Relaxed structures: V2AlC

Biaxial strain was applied to V2AlC in the (10-10) plane. Positive strain is tensile. The atoms and the rest of the lattice relaxed, so that the only stress is the imposed one.

V2AlC (P63/mmc), relaxed in vdW-DF-cx (VASP):
{"group": "P6_3/mmc", "cell": {"a": 2.886, "c": 13.057}, "sites": [["Al", "2c", "1/3", "2/3", 0.25], ["C", "2a", 0, 0, 0], ["V", "4f", "1/3", "2/3", 0.5855]]}

V2AlC (P63/mmc), -0.5% biaxial strain in the (10-10) plane, relaxed in r2SCAN (our DFT code):
{"group": "Cmcm", "cell": {"a": 2.871, "b": 5.011, "c": 13.051}, "sites": [["Al", "4c", 0, 0.3351, 0.75], ["C", "4a", 0, 0, 0], ["V", "8f", 0, 0.333, 0.086]]}

V2AlC (P63/mmc), -0.5% biaxial strain in the (10-10) plane, relaxed in PBEsol (our DFT code):
{"group": "Cmcm", "cell": {"a": 2.865, "b": 5.001, "c": 12.959}, "sites": [["Al", "4c", 0, 0.335, 0.75], ["C", "4a", 0, 0, 0], ["V", "8f", 0, 0.333, 0.0853]]}

V2AlC (P63/mmc), -0.5% biaxial strain in the (10-10) plane, relaxed in vdW-DF-cx (VASP):
{"group": "Cmcm", "cell": {"a": 2.871, "b": 5.011, "c": 12.991}, "sites": [["Al", "4c", 0, 0.335, 0.75], ["C", "4a", 0, 0, 0], ["V", "8f", 0, 0.3329, 0.0858]]}

V2AlC (P63/mmc), -0.5% biaxial strain in the (10-10) plane, relaxed in optPBE-vdW (VASP):
{"group": "Cmcm", "cell": {"a": 2.902, "b": 5.066, "c": 13.073}, "sites": [["Al", "4c", 0, 0.3349, 0.75], ["C", "4a", 0, 0, 0], ["V", "8f", 0, 0.333, 0.0859]]}

V2AlC (P63/mmc), -0.5% biaxial strain in the (10-10) plane, relaxed in r2SCAN+D3(BJ)-ATM (our DFT code):
{"group": "Cmcm", "cell": {"a": 2.861, "b": 4.994, "c": 13.012}, "sites": [["Al", "4c", 0, 0.3351, 0.75], ["C", "4a", 0, 0, 0], ["V", "8f", 0, 0.3329, 0.0863]]}

V2AlC (P63/mmc), -0.5% biaxial strain in the (10-10) plane, relaxed in HSE06 (our DFT code):
{"group": "Cmcm", "cell": {"a": 2.852, "b": 4.978, "c": 12.954}, "sites": [["Al", "4c", 0, 0.335, 0.75], ["C", "4a", 0, 0, 0], ["V", "8f", 0, 0.333, 0.0858]]}

V2AlC (P63/mmc), -0.5% biaxial strain in the (10-10) plane, relaxed in HISS (our DFT code):
{"group": "Cmcm", "cell": {"a": 2.828, "b": 4.947, "c": 12.94}, "sites": [["Al", "4c", 0, 0.3362, 0.75], ["C", "4a", 0, 0, 0], ["V", "8f", 0, 0.3325, 0.086]]}

V2AlC (P63/mmc), -1% biaxial strain in the (10-10) plane, relaxed in r2SCAN (our DFT code):
{"group": "Cmcm", "cell": {"a": 2.856, "b": 5.026, "c": 12.986}, "sites": [["Al", "4c", 0, 0.3368, 0.75], ["C", "4a", 0, 0, 0], ["V", "8f", 0, 0.3326, 0.0863]]}

V2AlC (P63/mmc), -1% biaxial strain in the (10-10) plane, relaxed in PBEsol (our DFT code):
{"group": "Cmcm", "cell": {"a": 2.851, "b": 5.014, "c": 12.894}, "sites": [["Al", "4c", 0, 0.3367, 0.75], ["C", "4a", 0, 0, 0], ["V", "8f", 0, 0.3326, 0.0856]]}

V2AlC (P63/mmc), -1% biaxial strain in the (10-10) plane, relaxed in vdW-DF-cx (VASP):
{"group": "Cmcm", "cell": {"a": 2.857, "b": 5.025, "c": 12.926}, "sites": [["Al", "4c", 0, 0.3367, 0.75], ["C", "4a", 0, 0, 0], ["V", "8f", 0, 0.3325, 0.0861]]}

V2AlC (P63/mmc), -1% biaxial strain in the (10-10) plane, relaxed in optPBE-vdW (VASP):
{"group": "Cmcm", "cell": {"a": 2.888, "b": 5.08, "c": 13.007}, "sites": [["Al", "4c", 0, 0.3365, 0.75], ["C", "4a", 0, 0, 0], ["V", "8f", 0, 0.3326, 0.0862]]}

V2AlC (P63/mmc), -1% biaxial strain in the (10-10) plane, relaxed in r2SCAN+D3(BJ)-ATM (our DFT code):
{"group": "Cmcm", "cell": {"a": 2.846, "b": 5.009, "c": 12.946}, "sites": [["Al", "4c", 0, 0.337, 0.75], ["C", "4a", 0, 0, 0], ["V", "8f", 0, 0.3326, 0.0866]]}

V2AlC (P63/mmc), -1% biaxial strain in the (10-10) plane, relaxed in HSE06 (our DFT code):
{"group": "Cmcm", "cell": {"a": 2.837, "b": 4.994, "c": 12.889}, "sites": [["Al", "4c", 0, 0.3367, 0.75], ["C", "4a", 0, 0, 0], ["V", "8f", 0, 0.3327, 0.086]]}

V2AlC (P63/mmc), -1% biaxial strain in the (10-10) plane, relaxed in HISS (our DFT code):
{"group": "Cmcm", "cell": {"a": 2.814, "b": 4.966, "c": 12.875}, "sites": [["Al", "4c", 0, 0.3384, 0.75], ["C", "4a", 0, 0, 0], ["V", "8f", 0, 0.332, 0.0863]]}

V2AlC (P63/mmc), -1.5% biaxial strain in the (10-10) plane, relaxed in r2SCAN (our DFT code):
{"group": "Cmcm", "cell": {"a": 2.842, "b": 5.041, "c": 12.92}, "sites": [["Al", "4c", 0, 0.3387, 0.75], ["C", "4a", 0, 0, 0], ["V", "8f", 0, 0.3323, 0.0866]]}

V2AlC (P63/mmc), -1.5% biaxial strain in the (10-10) plane, relaxed in PBEsol (our DFT code):
{"group": "Cmcm", "cell": {"a": 2.836, "b": 5.028, "c": 12.829}, "sites": [["Al", "4c", 0, 0.3384, 0.75], ["C", "4a", 0, 0, 0], ["V", "8f", 0, 0.3322, 0.0859]]}

V2AlC (P63/mmc), -1.5% biaxial strain in the (10-10) plane, relaxed in vdW-DF-cx (VASP):
{"group": "Cmcm", "cell": {"a": 2.842, "b": 5.04, "c": 12.861}, "sites": [["Al", "4c", 0, 0.3385, 0.75], ["C", "4a", 0, 0, 0], ["V", "8f", 0, 0.3321, 0.0864]]}

V2AlC (P63/mmc), -1.5% biaxial strain in the (10-10) plane, relaxed in optPBE-vdW (VASP):
{"group": "Cmcm", "cell": {"a": 2.873, "b": 5.095, "c": 12.941}, "sites": [["Al", "4c", 0, 0.3382, 0.75], ["C", "4a", 0, 0, 0], ["V", "8f", 0, 0.3322, 0.0865]]}

V2AlC (P63/mmc), -1.5% biaxial strain in the (10-10) plane, relaxed in r2SCAN+D3(BJ)-ATM (our DFT code):
{"group": "Cmcm", "cell": {"a": 2.832, "b": 5.025, "c": 12.881}, "sites": [["Al", "4c", 0, 0.3388, 0.75], ["C", "4a", 0, 0, 0], ["V", "8f", 0, 0.3322, 0.0869]]}

V2AlC (P63/mmc), -1.5% biaxial strain in the (10-10) plane, relaxed in HSE06 (our DFT code):
{"group": "Cmcm", "cell": {"a": 2.823, "b": 5.01, "c": 12.824}, "sites": [["Al", "4c", 0, 0.3385, 0.75], ["C", "4a", 0, 0, 0], ["V", "8f", 0, 0.3323, 0.0863]]}

V2AlC (P63/mmc), -1.5% biaxial strain in the (10-10) plane, relaxed in HISS (our DFT code):
{"group": "Cmcm", "cell": {"a": 2.8, "b": 4.986, "c": 12.81}, "sites": [["Al", "4c", 0, 0.3405, 0.75], ["C", "4a", 0, 0, 0], ["V", "8f", 0, 0.3317, 0.0865]]}

V2AlC (P63/mmc), -1.5% biaxial strain in the (10-10) plane, other dimensions held, relaxed in r2SCAN (our DFT code):
{"group": "Cmcm", "cell": {"a": 2.842, "b": 4.997, "c": 12.92}, "sites": [["Al", "4c", 0, 0.3368, 0.75], ["C", "4a", 0, 0, 0], ["V", "8f", 0, 0.3326, 0.0868]]}

V2AlC (P63/mmc), -1.5% biaxial strain in the (10-10) plane, other dimensions held, relaxed in PBEsol (our DFT code):
{"group": "Cmcm", "cell": {"a": 2.836, "b": 4.988, "c": 12.829}, "sites": [["Al", "4c", 0, 0.3368, 0.75], ["C", "4a", 0, 0, 0], ["V", "8f", 0, 0.3325, 0.0861]]}

V2AlC (P63/mmc), -1.5% biaxial strain in the (10-10) plane, other dimensions held, relaxed in vdW-DF-cx (VASP):
{"group": "Cmcm", "cell": {"a": 2.842, "b": 4.998, "c": 12.861}, "sites": [["Al", "4c", 0, 0.3368, 0.75], ["C", "4a", 0, 0, 0], ["V", "8f", 0, 0.3325, 0.0866]]}

V2AlC (P63/mmc), -1.5% biaxial strain in the (10-10) plane, other dimensions held, relaxed in optPBE-vdW (VASP):
{"group": "Cmcm", "cell": {"a": 2.873, "b": 5.052, "c": 12.941}, "sites": [["Al", "4c", 0, 0.3365, 0.75], ["C", "4a", 0, 0, 0], ["V", "8f", 0, 0.3326, 0.0867]]}

V2AlC (P63/mmc), -1.5% biaxial strain in the (10-10) plane, other dimensions held, relaxed in r2SCAN+D3(BJ)-ATM (our DFT code):
{"group": "Cmcm", "cell": {"a": 2.832, "b": 4.98, "c": 12.881}, "sites": [["Al", "4c", 0, 0.3369, 0.75], ["C", "4a", 0, 0, 0], ["V", "8f", 0, 0.3325, 0.0871]]}

V2AlC (P63/mmc), -1.5% biaxial strain in the (10-10) plane, other dimensions held, relaxed in HSE06 (our DFT code):
{"group": "Cmcm", "cell": {"a": 2.823, "b": 4.964, "c": 12.824}, "sites": [["Al", "4c", 0, 0.3367, 0.75], ["C", "4a", 0, 0, 0], ["V", "8f", 0, 0.3326, 0.0865]]}

V2AlC (P63/mmc), -1.5% biaxial strain in the (10-10) plane, other dimensions held, relaxed in HISS (our DFT code):
{"group": "Cmcm", "cell": {"a": 2.8, "b": 4.923, "c": 12.81}, "sites": [["Al", "4c", 0, 0.3376, 0.75], ["C", "4a", 0, 0, 0], ["V", "8f", 0, 0.3321, 0.0868]]}
